Crystal record: BiTaS4 (Cm)

The starting structure is that of WS2 (R3m), with W replaced by equal parts of Bi and Ta in one ordered arrangement.

We optimised the atoms and lattice with plane-wave PBE+D3(BJ), keeping the symmetry.

Computing times, on virtual CPUs of a shared Intel Xeon (Granite Rapids) server
Method | k-points | One run
PBE+D3(BJ) | 11×11×6 | 2.4 min on 2 CPUs
r2SCAN | 11×11×6 | 3 min on 1 CPU
One run is the wall time to compute the 6-atom cell from scratch, at fixed geometry with those k-points, plus any analysis of its bands, orbitals and charges, which differs between methods.

The density of states is a broadened average over interpolated bands, and can be 20% or more from the value at the Fermi level itself. The orbitals' densities at the program's own Fermi level add up to more than the PBE+D3(BJ) density of states. Two such values in three are over 10% too low, and some by half. The formation energy's elemental references include the S8 molecule.

Property | PBE+D3(BJ)
Formation energy (eV/atom) | −0.629
Volume per atom (Å³) | 22.28
Bulk modulus (GPa) | 37
Density of states at E_F (states/eV per atom) | 0.27
Shear modulus (GPa) | 18

It has no band gap in PBE+D3(BJ), and the states at the Fermi level are mainly S p.

The crystal is monoclinic, Cm (No. 8), with a = 11.825 Å, b = 3.508 Å, c = 6.561 Å, β = 100.8°. Its sites are S 2a (0.8700, 0, 0.338), 2a (0.1326, 0, 0.410), 2a (0.3585, 0, 0.734), 2a (0.6369, 0, 0.838); Ta 2a (0.5078, 0, 0.514); Bi 2a (0.9881, 0, 0.998).